Relaxed structures from a DFT study of Ge on S's site in CdS (P63mc)

They can include metastable forms and reference structures, such as a clean host or a free molecule. Learned potentials proposed many of the starting structures, and made any amorphous part.

A periodic cell (Cd48GeS47, charge +4), relaxed in r2SCAN+rVV10:
96
Lattice="0 0 13.4722 12.4308 7.1769 0 0 14.3539 0" pbc="T T T"
Cd 6.141 5.938 0.002
Cd 6.169 13.174 -0.001
Ge 10.738 8.608 2.018
S 4.096 9.674 2.431
S 8.344 16.665 2.427
S 2.124 6.032 2.462
S 6.222 5.988 2.536
S 6.267 13.097 2.527
S 10.349 13.1 2.502
S 2.014 13.185 2.502
S 4.206 16.777 2.458
S 12.388 16.839 2.525
S 10.278 6.258 2.561
S 8.471 9.374 2.556
Cd 6.007 8.388 3.242
Cd 8.207 18.967 3.238
Cd 2.048 8.461 3.29
Cd 6.271 15.508 3.301
Cd 10.395 15.516 3.345
Cd 4.139 4.788 3.369
Cd 8.315 11.855 3.37
Cd 4.13 12.025 3.351
Cd 12.347 19.235 3.376
Cd 0.052 5.266 3.533
Cd 2.511 15.363 3.529
Cd 8.808 7.497 4.514
S 8.387 4.963 5.786
S 2.168 8.379 5.814
S 6.421 8.374 5.786
S 6.271 15.634 5.822
S 4.161 4.792 5.873
S 0.018 11.971 5.885
S 4.211 11.986 5.864
S 8.305 11.973 5.881
S 10.412 15.594 5.859
S 0.013 4.8 5.953
S 2.092 15.554 5.951
S 10.33 8.362 6.308
Cd 4.229 9.582 6.645
Cd 8.348 16.823 6.643
Cd 2.125 6.022 6.718
Cd 6.204 5.979 6.707
Cd 0.101 9.556 6.669
Cd 2.117 13.103 6.712
Cd 10.333 13.223 6.713
Cd 6.261 13.253 6.67
Cd 4.205 16.77 6.726
Cd 0.064 2.428 6.795
Cd 8.257 9.755 7.015
Cd 10.504 20.224 7.009
S 2.124 6.015 9.228
S 6.234 5.979 9.217
S 0.036 9.571 9.197
S 4.191 9.566 9.172
S 2.088 13.102 9.229
S 6.24 13.176 9.196
S 10.328 13.187 9.23
S 4.202 16.762 9.233
S 8.319 16.78 9.171
S 0.077 2.429 9.42
S 8.237 9.619 9.515
S 10.384 20.266 9.509
Cd 10.357 8.372 9.665
Cd 0.011 4.96 10.022
Cd 2.109 8.409 10.032
Cd 4.201 11.951 10.018
Cd 2.23 15.457 10.022
Cd 6.275 15.553 10.021
Cd 10.389 15.593 10.016
Cd 4.162 4.788 10.052
Cd 6.141 8.312 10.123
Cd 8.215 19.093 10.127
Cd 0.102 11.882 10.164
Cd 8.276 12.085 10.167
Cd 0.047 2.414 12.481
S 4.113 4.775 12.583
S 2.028 8.38 12.568
S 4.154 11.972 12.557
S 12.41 12.036 12.583
S 2.129 15.491 12.584
S 6.192 15.518 12.559
S 10.367 15.551 12.556
S 8.197 4.738 12.66
S 6.124 8.318 12.657
S 0.017 11.94 12.692
S 8.273 11.994 12.697
S 10.348 8.376 13.1
Cd 2.084 6.006 13.383
Cd 4.061 9.603 13.361
Cd 8.088 9.624 13.35
Cd 2.108 13.119 13.436
Cd 10.348 13.205 13.437
Cd 8.267 16.659 13.355
Cd 4.167 16.757 13.381
Cd 10.307 20.148 13.36
Cd 12.408 16.705 13.469

A periodic cell (Cd48GeS47, charge -1, atomic moments summing to 0.6 μB), relaxed in r2SCAN+rVV10:
96
Lattice="0 0 13.4722 12.4308 7.1769 0 0 14.3539 0" pbc="T T T"
Cd 1.987 5.905 0.038
Cd 6.207 5.959 0.009
Cd 10.334 5.978 0.018
Cd 4.123 9.522 0
Cd 6.216 13.132 0.013
Cd 10.429 13.095 0.025
Cd 2.091 13.163 0.013
Cd 8.286 16.704 0.001
Cd 12.426 16.755 0.023
Ge 0.053 2.414 2.523
S 6.199 5.978 2.544
S 10.324 6.043 2.546
S 4.108 9.574 2.535
S 8.122 9.604 2.497
S 2.141 13.195 2.542
S 6.243 13.164 2.547
S 4.344 16.782 2.503
S 8.352 16.77 2.534
S 2.024 6.012 2.572
S 0.013 9.653 2.556
S 10.409 13.198 2.564
Cd 2.219 1.317 3.28
Cd 4.09 4.798 3.339
Cd 10.285 8.549 3.251
Cd 8.346 11.975 3.332
Cd 0.009 12.084 3.328
Cd 8.288 4.806 3.358
Cd 6.136 8.347 3.393
Cd 2.045 8.396 3.378
Cd 4.178 11.955 3.367
Cd 6.336 15.535 3.398
Cd 10.41 15.584 3.379
Cd 12.419 11.914 3.564
S 4.142 4.789 5.89
S 8.28 4.78 5.898
S 2.076 8.389 5.923
S 6.205 8.366 5.925
S 10.332 8.368 5.857
S 0.006 11.962 5.873
S 4.164 11.952 5.906
S 8.3 11.969 5.883
S 2.12 15.535 5.876
S 6.242 15.544 5.928
S 10.367 15.568 5.922
S 0 4.855 6.085
Cd 0.009 2.377 6.61
Cd 6.213 5.967 6.736
Cd 10.365 5.991 6.679
Cd 8.297 9.574 6.707
Cd 6.231 13.145 6.738
Cd 2.078 13.156 6.699
Cd 4.155 16.751 6.723
Cd 2.123 6.013 6.792
Cd 0.007 9.587 6.752
Cd 4.145 9.574 6.76
Cd 10.314 13.193 6.795
Cd 8.3 16.759 6.761
S 0.006 2.361 9.182
S 8.263 9.582 9.244
S 2.079 13.113 9.236
S 10.362 20.292 9.222
S 2.084 5.973 9.322
S 6.217 5.961 9.276
S 0.005 9.568 9.292
S 4.133 9.553 9.296
S 6.218 13.142 9.277
S 10.351 13.155 9.324
S 8.302 16.735 9.296
S 4.175 16.757 9.257
Cd 10.353 8.353 9.982
Cd 2.086 15.528 9.995
Cd 0.002 4.732 10.084
Cd 4.151 4.776 10.149
Cd 2.062 8.364 10.149
Cd 6.22 8.357 10.096
Cd 0.001 11.969 10.123
Cd 4.146 11.951 10.12
Cd 8.284 11.952 10.141
Cd 6.222 15.536 10.108
Cd 10.374 15.548 10.145
Cd 8.297 19.137 10.115
S 10.278 8.306 12.504
S 2.122 15.492 12.517
S 6.196 8.344 12.628
S 12.421 11.827 12.616
S 6.217 15.52 12.638
S 8.273 19.102 12.647
S 4.116 4.777 12.676
S 2.04 8.322 12.68
S 4.15 11.92 12.653
S 8.304 11.956 12.67
S 10.375 15.51 12.677
S 12.428 19.146 12.657
Cd 8.288 9.541 13.443
Cd 12.402 9.342 13.468
Cd 4.117 16.716 13.454

A periodic cell (Cd24GeS23, charge +3, atomic moments summing to 0.5 μB), relaxed in r2SCAN+rVV10:
48
Lattice="8.2872 0 -6.7361 -4.1436 7.1769 -6.7361 4.1436 7.1769 6.7361" pbc="T T T"
Ge 4.203 7.507 -11.68
Cd 1.749 8.286 -9.894
S 4.15 4.806 -7.5
S 2.073 8.401 -7.488
S 6.206 8.419 -7.513
Cd 4.136 9.628 -6.772
Cd 2.105 6.01 -6.675
Cd 6.181 6.031 -6.709
S -2.195 6.037 -4.285
S 4.195 9.679 -4.258
S 6.435 13.236 -4.253
S 4.174 2.48 -4.221
S 6.163 6.037 -4.202
S 2.094 6.095 -4.169
S 8.29 9.502 -4.203
S 0.051 9.636 -4.22
Cd 2.096 1.278 -3.412
Cd 0.089 4.872 -3.375
Cd 2.159 8.49 -3.361
Cd 0.08 12.007 -3.363
Cd 4.137 11.99 -3.356
Cd 4.125 4.845 -3.313
Cd 6.167 8.428 -3.339
Cd 8.304 5.349 -3.244
Cd -1.721 8.308 -3.188
Cd 8.337 11.76 -3.216
S 4.237 11.986 -0.853
S 2.116 1.223 -0.837
S 4.152 4.825 -0.811
S 8.241 4.831 -0.834
S -0.018 4.916 -0.844
S 2.087 8.437 -0.843
S 6.192 8.411 -0.822
S 10.312 8.371 -0.839
S 0.018 11.945 -0.847
Cd -0.014 2.472 -0.617
Cd 2.129 13.122 -0.194
Cd 10.362 5.937 -0.128
Cd 4.145 2.468 0.003
Cd 6.179 6.048 0.03
Cd 2.109 6.057 -0.05
Cd 0.029 9.579 0.018
Cd 4.141 9.602 0.023
Cd 8.248 9.579 -0.011
S 2.158 5.988 2.489
S 6.281 6.062 2.554
S 4.142 9.666 2.578
Cd 2.106 8.376 3.326

A periodic cell (Cd24GeS23, charge +3, atomic moments summing to 0.5 μB), relaxed in r2SCAN+rVV10:
48
Lattice="8.2872 0 -6.7361 -4.1436 7.1769 -6.7361 4.1436 7.1769 6.7361" pbc="T T T"
Cd 1.772 8.057 -9.894
S 6.281 8.506 -7.663
S 4.093 4.747 -7.568
S 2.174 8.292 -7.497
Cd 6.02 6.174 -6.955
Cd 0.134 9.579 -6.73
Cd 4.189 9.583 -6.734
Cd 6.278 13.099 -6.748
Cd 2.044 5.904 -6.63
Ge 6.986 3.712 -5.299
S 4.317 2.422 -4.256
S 6.252 5.887 -4.347
S -2.064 5.904 -4.191
S 4.252 9.458 -4.228
S 8.354 9.503 -4.192
S 0.172 9.613 -4.218
S 6.265 13.067 -4.229
S 2.058 5.957 -4.101
Cd 0.005 4.729 -3.374
Cd 4.13 4.786 -3.325
Cd -1.54 8.136 -3.328
Cd 2.197 8.362 -3.305
Cd 6.304 8.381 -3.307
Cd 4.232 11.813 -3.33
Cd 8.296 11.879 -3.348
Cd 0.132 11.964 -3.285
Cd 8.461 4.908 -3.248
Cd 0.194 2.195 -0.999
S 2.341 1.065 -0.904
S 10.403 8.302 -0.854
S 4.175 4.751 -0.837
S 8.314 4.769 -0.817
S 2.138 8.308 -0.782
S 6.259 8.298 -0.802
S 4.204 11.843 -0.798
S 0.058 11.928 -0.787
S -0.08 4.712 -0.62
Cd 8.329 9.522 -0.078
Cd 2.118 5.923 -0.005
Cd 6.226 5.922 0.029
Cd 0.113 9.552 0.028
Cd 2.151 13.053 -0.011
Cd 4.202 9.484 0.089
S 2.208 5.893 2.513
S 6.349 5.877 2.536
S 4.266 9.478 2.693
Cd 2.091 8.264 3.315
Cd 6.443 8.257 3.254

A periodic cell (Cd24GeS23, atomic moments summing to 1.1 μB), relaxed in r2SCAN+rVV10:
48
Lattice="8.2872 0 -6.7361 -4.1436 7.1769 -6.7361 4.1436 7.1769 6.7361" pbc="T T T"
Cd 4.208 4.865 -10.083
S 2.037 8.368 -7.672
S 4.151 4.787 -7.552
S 6.255 8.334 -7.439
Cd 8.069 2.332 -6.796
Cd 2.063 5.994 -6.782
Cd 4.117 9.51 -6.781
Cd 6.25 5.919 -6.701
Cd -2.082 6.022 -6.708
Cd 6.228 13.13 -6.708
S 4.027 2.413 -4.245
Ge 8.326 2.379 -4.211
S 6.295 5.936 -4.163
S 2.108 5.983 -4.24
S -2.047 6.117 -4.17
S 0.126 9.584 -4.22
S 4.165 9.552 -4.234
S 8.285 9.65 -4.187
S 6.209 13.114 -4.185
Cd 6.076 1.179 -3.509
Cd 0.004 4.835 -3.416
Cd 4.178 4.787 -3.38
Cd 6.242 8.366 -3.415
Cd 4.129 11.927 -3.37
Cd 0.04 11.958 -3.375
Cd 2.145 8.34 -3.345
Cd 8.426 4.873 -3.236
Cd -1.944 8.529 -3.221
S 10.209 8.279 -0.951
S -0.013 4.734 -0.883
S 6.163 8.353 -0.876
S 1.992 1.235 -0.804
S 4.14 4.761 -0.85
S 2.061 8.345 -0.817
S 0.011 11.972 -0.838
S 4.112 11.971 -0.83
S 8.269 4.768 -0.738
Cd 4.123 2.366 -0.02
Cd 2.05 5.929 -0.048
Cd 6.18 5.988 0.009
Cd 0.027 9.597 0.025
Cd 4.129 9.572 -0.016
Cd 8.228 9.556 -0.046
S 2.144 5.994 2.482
S 6.235 6.008 2.541
S 4.131 9.615 2.515
Cd 2.057 8.39 3.269
Cd 6.147 8.374 3.407

A periodic cell (Cd24GeS23, charge +4), relaxed in HSE06:
48
Lattice="8.2872 0 -6.7361 -4.1436 7.1769 -6.7361 4.1436 7.1769 6.7361" pbc="T T T"
Cd 4.156 5 -10.12
Cd 0.746 7.801 -9.223
S 4.171 4.867 -7.605
S 6.29 8.353 -7.441
S 2.038 8.339 -7.262
Cd -1.958 6.02 -6.791
Cd 4.189 9.533 -6.817
Cd 6.211 12.985 -6.822
Cd 6.254 5.926 -6.709
Cd 8.337 9.598 -6.618
Cd 2.167 5.927 -6.517
Cd 0.016 9.675 -6.49
Ge 6.68 1.495 -4.958
S 4.438 2.322 -4.393
S -2.046 6.095 -4.262
S 4.2 9.593 -4.273
S 6.237 5.995 -4.199
S 6.215 13.524 -4.238
S 8.257 9.712 -4.068
S 2.205 5.982 -4.04
S 0.086 9.676 -4.032
Cd 6.188 8.389 -3.362
Cd 4.148 11.876 -3.387
Cd 4.266 4.712 -3.315
Cd 0.031 4.994 -3.34
Cd 8.378 5.296 -3.283
Cd 2.194 8.416 -3.309
Cd 0.096 12.057 -3.217
Cd -1.612 8.206 -3.102
S 2.428 1.14 -1.136
Cd 0.264 2.367 -1.091
S 8.289 4.739 -0.886
S 4.273 12.036 -0.872
S 4.166 4.738 -0.823
S 0.063 4.794 -0.799
S 6.18 8.334 -0.811
S 2.099 8.427 -0.761
S 0.086 11.991 -0.714
S 10.473 8.37 -0.624
Cd 8.212 9.64 -0.386
Cd 2.156 6.016 -0.058
Cd 6.215 5.921 -0.037
Cd 4.154 9.648 -0.031
S 6.294 5.95 2.486
S 2.22 6.045 2.524
S 4.185 9.713 2.612
Cd 6.231 8.367 2.933
Cd 2.059 8.461 3.07

A periodic cell (Cd24GeS23, charge +3, net moment 1 μB), relaxed in HSE06:
48
Lattice="8.2872 0 -6.7361 -4.1436 7.1769 -6.7361 4.1436 7.1769 6.7361" pbc="T T T"
Cd 4.069 4.803 -9.998
Cd 1.596 8.151 -9.875
S 4.086 4.818 -7.494
S 6.133 8.348 -7.54
S 1.974 8.38 -7.471
Cd 6.139 5.976 -6.664
Cd 4.067 9.555 -6.724
Cd 8.129 9.641 -6.705
Cd 6.17 13.157 -6.691
Cd 2.027 5.991 -6.611
S 4.13 2.456 -4.24
S -2.136 5.932 -4.173
S 6.092 6.09 -4.165
S -0.067 9.649 -4.189
S 4.082 9.618 -4.21
S 8.11 9.634 -4.195
S 6.18 13.166 -4.176
S 1.998 6.038 -4.065
Cd -0.038 4.755 -3.497
Cd 10.079 8.33 -3.517
Cd 4.091 4.81 -3.352
Cd 2.042 8.485 -3.363
Cd 6.08 8.455 -3.258
Cd 4.12 11.943 -3.282
Cd 8.039 4.995 -3.177
Cd -1.685 8.124 -3.191
Cd -0.143 2.21 -1.055
S 10.132 8.28 -0.976
S 2.062 1.152 -0.874
S 4.16 4.786 -0.84
S 8.249 4.766 -0.775
S 1.973 8.557 -0.821
S -0.072 12.01 -0.809
S 6.102 8.377 -0.743
S 4.127 11.979 -0.746
S 0.025 4.718 -0.563
Cd 2.22 6.197 -0.307
Cd 4.035 2.437 0.027
Cd 8.183 9.597 -0.041
Cd 2.023 13.128 0.001
Cd 6.192 5.988 0.054
Cd 4.085 9.614 0.095
Ge 1.112 3.824 1.464
S 2.046 5.875 2.344
S 6.216 5.962 2.565
S 4.042 9.481 2.71
Cd 6.272 8.337 3.291
Cd 4.159 4.85 3.438

A periodic cell (Cd24GeS23, charge +2), relaxed in HSE06:
48
Lattice="8.2872 0 -6.7361 -4.1436 7.1769 -6.7361 4.1436 7.1769 6.7361" pbc="T T T"
Cd 4.183 4.776 -10.059
Cd 1.733 8.146 -9.984
Cd 5.761 8.628 -9.927
S 2.163 8.342 -7.556
S 4.142 4.767 -7.531
S 6.156 8.338 -7.468
Cd 2.074 5.939 -6.695
Cd 8.202 9.587 -6.714
Cd 6.2 13.092 -6.739
Cd 6.186 5.935 -6.639
Cd -2.108 6.006 -6.649
Cd 4.174 9.573 -6.543
S -0.165 9.658 -4.252
S 4.174 2.437 -4.233
S 2.05 5.989 -4.164
S 8.207 9.562 -4.184
S 6.221 13.093 -4.202
S 6.38 5.822 -4.12
S -2.188 6.216 -4.131
S 4.112 9.509 -4.058
Cd 4.18 4.837 -3.374
Cd -0.121 4.927 -3.413
Cd 10.218 8.294 -3.448
Cd 6.214 8.248 -3.301
Cd 2.002 8.35 -3.321
Cd 4.166 11.906 -3.267
Cd 0.163 12.053 -3.295
Cd 8.283 4.271 -3.225
S 2.137 1.183 -0.883
S 10.28 8.281 -0.901
Cd -0.043 2.35 -0.842
S 8.266 4.714 -0.762
S -0.016 4.821 -0.845
S 4.157 4.794 -0.839
S 6.161 8.366 -0.767
S 2.02 8.462 -0.804
S 0.009 11.971 -0.805
S 4.11 11.987 -0.738
Cd 2.103 6.078 -0.167
Cd 4.266 2.385 -0.117
Cd 6.218 5.974 0.004
Cd 8.256 9.552 -0.043
Cd 4.122 9.596 0.072
Ge 1.885 3.467 1.548
S 2.088 5.782 2.449
S 6.312 5.998 2.534
S 4.059 9.586 2.655
Cd 6.235 8.4 3.276

A periodic cell (Cd24GeS23, charge +1, net moment 3 μB), relaxed in HSE06:
48
Lattice="8.2872 0 -6.7361 -4.1436 7.1769 -6.7361 4.1436 7.1769 6.7361" pbc="T T T"
Cd 4.15 4.777 -10.093
Cd 1.871 8.257 -10.024
S 4.134 4.776 -7.568
S 2.061 8.354 -7.539
S 6.216 8.366 -7.543
Cd 2.063 5.947 -6.726
Cd 6.192 5.96 -6.739
Cd 4.136 9.559 -6.744
Cd 6.22 13.143 -6.738
S 4.13 2.415 -4.222
Ge 8.294 2.392 -4.219
S -2.07 5.956 -4.22
S 2.078 5.989 -4.198
S 6.192 6.003 -4.21
S 0.038 9.595 -4.207
S 4.147 9.574 -4.219
S 8.283 9.574 -4.2
S 6.218 13.129 -4.208
Cd 0.02 4.777 -3.402
Cd 4.138 4.795 -3.356
Cd 2.104 8.373 -3.367
Cd 6.208 8.402 -3.368
Cd 4.134 11.944 -3.366
Cd 8.297 5.037 -3.291
Cd -1.848 8.257 -3.288
Cd 0.022 11.978 -3.35
S 2.1 1.172 -0.853
S -0.011 4.806 -0.853
S 10.322 8.346 -0.86
S 4.137 4.777 -0.833
S 8.276 4.781 -0.81
S 2.062 8.372 -0.838
S 6.203 8.358 -0.839
S 4.143 11.946 -0.837
S -0.008 11.954 -0.828
Cd -0.007 2.378 -0.286
Cd 4.139 2.402 0.001
Cd 2.074 5.983 -0.03
Cd 6.19 5.98 0.007
Cd 0.01 9.571 0.009
Cd 4.137 9.554 -0.012
Cd 8.263 9.562 -0.024
Cd 2.073 13.131 -0.023
S 2.109 5.991 2.51
S 6.227 5.98 2.535
S 4.151 9.566 2.531
Cd 2.069 8.389 3.329
Cd 6.215 8.365 3.337

A periodic cell (Cd24GeS23, net moment 2 μB), relaxed in HSE06:
48
Lattice="8.2872 0 -6.7361 -4.1436 7.1769 -6.7361 4.1436 7.1769 6.7361" pbc="T T T"
Cd 4.147 4.802 -10.112
S 4.147 4.786 -7.578
S 6.217 8.351 -7.648
S 2.084 8.364 -7.5
Cd 4.184 9.581 -6.766
Cd 8.263 9.556 -6.771
Cd 2.074 5.951 -6.725
Cd 6.223 5.975 -6.746
Cd 0.009 9.58 -6.718
S 4.115 2.438 -4.234
Ge 8.309 2.45 -4.198
S -2.021 5.87 -4.238
S 2.063 5.986 -4.192
S 6.155 6.083 -4.217
S 0.05 9.586 -4.195
S 4.148 9.6 -4.223
S 8.282 9.594 -4.229
S 6.225 13.213 -4.174
Cd -1.971 8.258 -3.485
Cd 4.147 4.821 -3.368
Cd 2.112 8.377 -3.365
Cd 6.213 8.444 -3.356
Cd 4.147 11.981 -3.396
Cd 6.081 1.223 -3.264
Cd 0.044 4.731 -3.345
Cd 8.146 4.857 -3.257
S 2.18 1.125 -0.915
S 10.368 8.371 -0.878
S 4.166 11.934 -0.859
S -0.006 4.723 -0.812
S 4.12 4.783 -0.833
S 2.062 8.351 -0.829
S 6.222 8.374 -0.825
S -0.019 11.961 -0.824
S 8.279 4.832 -0.732
Cd 0.099 2.261 -0.116
Cd 2.038 5.957 0.018
Cd 6.17 5.986 0.02
Cd 10.371 6.015 0.027
Cd 4.136 9.554 -0.019
Cd 8.31 9.569 -0.034
Cd 2.089 13.108 -0.032
S 6.186 5.957 2.546
S 4.145 9.54 2.518
S 2.004 5.963 2.553
Cd 2.052 8.364 3.315
Cd 6.224 8.354 3.298
Cd 4.087 4.8 3.377

A periodic cell (Cd24GeS23, charge -1, net moment 1 μB), relaxed in HSE06:
48
Lattice="8.2872 0 -6.7361 -4.1436 7.1769 -6.7361 4.1436 7.1769 6.7361" pbc="T T T"
Cd 6.107 8.209 -10.116
Cd 2.209 8.371 -9.909
S 4.159 4.763 -7.587
S 6.228 8.348 -7.551
S 2.051 8.359 -7.395
Cd 4.173 9.598 -6.765
Cd 4.224 2.371 -6.739
Cd 2.092 5.929 -6.722
Cd 6.224 5.959 -6.714
Cd -0.056 9.553 -6.671
Ge 8.306 2.459 -4.253
S -2.041 5.857 -4.275
S 4.247 2.358 -4.209
S 2.124 5.967 -4.194
S 6.14 6.081 -4.19
S 4.133 9.601 -4.208
S 8.304 9.566 -4.221
S 6.211 13.173 -4.168
S -0.062 9.523 -4.146
Cd 4.174 4.731 -3.358
Cd 0.052 4.757 -3.436
Cd 8.184 4.833 -3.371
Cd 2.066 8.379 -3.413
Cd 6.208 8.446 -3.354
Cd 4.134 11.983 -3.391
Cd 8.283 11.953 -3.397
S 2.139 1.154 -0.964
S -0.009 4.834 -0.93
S 2.083 8.375 -0.863
S 10.43 8.396 -0.877
S 4.156 11.951 -0.851
S 4.12 4.76 -0.817
S 8.303 4.835 -0.796
S 6.256 8.368 -0.818
S -0.029 11.961 -0.842
Cd 2.063 13.157 -0.066
Cd 0.141 2.428 -0.043
Cd 2.036 5.981 -0.013
Cd 6.195 5.955 -0.004
Cd 10.369 6.042 0.03
Cd 0.003 9.562 -0.028
Cd 4.16 9.556 -0.042
S 6.171 5.938 2.529
S 2.042 6.014 2.519
S 4.196 9.541 2.489
Cd 2.11 8.389 3.338
Cd 6.296 8.352 3.254
Cd 4.066 4.759 3.353

A periodic cell (Cd24GeS23, charge -2), relaxed in HSE06:
48
Lattice="8.2872 0 -6.7361 -4.1436 7.1769 -6.7361 4.1436 7.1769 6.7361" pbc="T T T"
Cd 4.176 4.873 -10.109
Cd 2.104 8.404 -10.074
Cd 6.187 8.401 -10.058
S 4.161 4.777 -7.563
S 1.995 8.344 -7.476
S 6.254 8.321 -7.466
Cd 4.128 9.555 -6.86
Cd -2.098 6.018 -6.753
Cd 8.27 2.401 -6.681
Cd 6.256 5.928 -6.665
Cd 2.072 5.951 -6.75
Cd -0.079 9.529 -6.666
S 4.157 9.565 -4.26
S 4.08 2.37 -4.239
Ge 8.291 2.387 -4.18
S -2.015 5.955 -4.238
S 2.15 5.952 -4.212
S 8.295 9.645 -4.209
S 6.221 6.035 -4.147
S 0.079 9.552 -4.149
S 6.17 13.109 -4.145
Cd 4.218 4.724 -3.371
Cd 0.047 4.796 -3.445
Cd 2.138 8.346 -3.399
Cd 6.23 8.423 -3.407
Cd 4.101 11.923 -3.396
Cd 8.34 4.743 -3.341
S 2.066 1.181 -0.925
S -0.011 4.802 -0.938
S 2.07 8.358 -0.853
S 6.205 8.368 -0.856
S 10.33 8.352 -0.922
S 4.122 4.747 -0.824
S -0.028 11.975 -0.83
S 4.12 11.951 -0.848
S 8.29 4.832 -0.743
Cd 2.028 5.941 -0.021
Cd 6.184 5.966 -0.009
Cd 8.313 9.542 -0.02
Cd 0.005 9.581 -0.009
Cd 4.136 9.558 -0.04
Cd 10.355 6.03 0.071
S 6.17 5.948 2.528
S 2.1 6.066 2.494
S 4.152 9.58 2.479
Cd 6.197 8.345 3.309
Cd 2.069 8.424 3.312
Cd 4.075 4.767 3.357

A periodic cell (Cd24GeS23, charge -1, net moment 1 μB), relaxed in HSE06:
48
Lattice="8.2872 0 -6.7361 -4.1436 7.1769 -6.7361 4.1436 7.1769 6.7361" pbc="T T T"
Cd 4.187 4.822 -10.115
Cd 6.118 8.243 -10.021
Cd 2.104 8.382 -9.948
S 4.164 4.78 -7.575
S 6.241 8.328 -7.469
S 2.039 8.377 -7.433
Cd 4.168 9.583 -6.763
Cd 6.254 5.926 -6.677
Cd 2.088 5.951 -6.738
Cd -0.078 9.55 -6.66
Ge 8.347 2.432 -4.272
S -2.009 5.895 -4.262
S 4.204 2.381 -4.23
S 2.125 5.972 -4.207
S 6.167 6.076 -4.16
S 4.124 9.606 -4.2
S 8.297 9.611 -4.216
S 6.231 13.186 -4.166
S -0.049 9.524 -4.136
Cd 0.059 4.753 -3.441
Cd 4.181 4.757 -3.358
Cd 2.067 8.374 -3.392
Cd 6.213 8.457 -3.378
Cd 4.139 11.991 -3.398
Cd 8.177 4.774 -3.298
S 2.097 1.185 -0.947
S -0.014 4.799 -0.937
S 10.34 8.353 -0.947
S 4.146 11.972 -0.855
S 4.121 4.755 -0.818
S 2.072 8.353 -0.845
S 6.221 8.378 -0.836
S -0.015 11.971 -0.842
S 8.289 4.833 -0.735
Cd -0.013 2.376 -0.054
Cd 4.136 9.574 -0.054
Cd 2.022 5.942 -0.011
Cd 6.177 5.979 0
Cd 10.376 6.031 0.03
Cd 0.013 9.58 -0.019
Cd 8.327 9.55 -0.035
Cd 2.061 13.193 -0.047
S 2.021 5.972 2.517
S 6.175 5.956 2.533
S 4.175 9.54 2.473
Cd 4.076 4.764 3.349
Cd 2.079 8.364 3.271
Cd 6.263 8.363 3.282

A periodic cell (Cd24GeS23, charge +2, net moment 2 μB), relaxed in HSE06:
48
Lattice="8.2872 0 -6.7361 -4.1436 7.1769 -6.7361 4.1436 7.1769 6.7361" pbc="T T T"
Cd 1.743 8.198 -9.966
S 4.125 4.756 -7.595
S 2.126 8.363 -7.557
S 6.219 8.375 -7.563
Cd 6.171 5.967 -6.79
Cd 6.247 13.123 -6.755
Cd 2.077 5.953 -6.745
Cd 0.052 9.548 -6.71
Cd 4.175 9.557 -6.703
Ge 9.08 3.134 -4.402
S -2.139 6.006 -4.259
S 6.015 6.11 -4.255
S 4.161 2.435 -4.237
S 2.041 5.968 -4.224
S 0.17 9.496 -4.202
S 4.126 9.625 -4.185
S 8.264 9.56 -4.215
S 6.214 13.159 -4.223
Cd -0.056 4.81 -3.508
Cd 2.094 1.252 -3.364
Cd 4.096 12.001 -3.377
Cd 8.268 11.965 -3.369
Cd 4.057 4.791 -3.328
Cd -1.806 8.273 -3.303
Cd 2.189 8.294 -3.286
Cd 6.167 8.471 -3.329
Cd 10.363 8.733 -3.257
Cd 0.034 11.84 -3.322
Cd 7.814 5.135 -2.98
S -0.085 4.819 -0.971
S 2.135 1.202 -0.846
S 4.138 4.751 -0.813
S 2.094 8.293 -0.757
S 6.218 8.36 -0.818
S 10.388 8.351 -0.811
S -0.006 11.92 -0.82
S 4.138 11.975 -0.845
S 8.207 4.833 -0.615
Cd 0.05 2.437 -0.252
Cd 2.012 5.88 -0.092
Cd 4.148 9.587 -0.057
Cd 2.059 13.159 -0.059
Cd 0.027 9.528 -0.018
Cd 8.281 9.561 -0.036
Cd 6.083 6.034 0.138
S 1.832 5.214 2.426
S 4.165 9.56 2.491
S 6.13 6.026 2.635

A periodic cell (Cd24GeS23, charge +1, net moment 1 μB), relaxed in HSE06:
48
Lattice="8.2872 0 -6.7361 -4.1436 7.1769 -6.7361 4.1436 7.1769 6.7361" pbc="T T T"
Cd 2.585 8.398 -10.05
Cd 5.61 7.896 -9.788
S 4.132 4.762 -7.585
S 2.024 8.465 -7.493
S 6.142 8.292 -7.398
Cd 2.097 6.041 -6.805
Cd 8.232 9.567 -6.816
Cd 4.17 2.392 -6.698
Cd 4.113 9.607 -6.677
Cd 6.245 13.196 -6.703
Cd 6.184 5.884 -6.632
Ge 9.013 2.83 -4.505
S -2.101 5.814 -4.263
S 2.179 5.933 -4.253
S 8.318 9.519 -4.272
S -1.078 9.72 -4.289
S 4.449 2.265 -4.181
S 4.213 9.657 -4.156
S 6.253 13.197 -4.173
S 6.16 5.991 -4.121
Cd 0.058 4.847 -3.443
Cd 8.236 11.845 -3.393
Cd 4.173 4.607 -3.332
Cd 8.342 5.155 -3.284
Cd 6.278 8.404 -3.343
Cd 4.155 12.059 -3.323
Cd 2.556 8.114 -3.218
S 2.07 1.104 -0.991
S -0.018 4.899 -0.921
S 10.38 8.401 -0.859
S -0.049 11.94 -0.888
S 4.09 4.772 -0.811
S 8.315 4.814 -0.805
S 2.085 8.431 -0.834
S 6.244 8.364 -0.806
S 4.157 11.993 -0.806
Cd 0.058 2.453 -0.393
Cd 2.022 13.118 -0.057
Cd 3.989 2.379 0.005
Cd 2.046 6.022 -0.016
Cd 6.19 5.95 -0.035
Cd 4.188 9.604 0.006
S 6.159 5.856 2.499
S 2.091 6.22 2.484
S 4.33 9.607 2.531
Cd 6.404 8.278 3.218
Cd 3.991 4.815 3.328
Cd 2.193 8.566 3.349
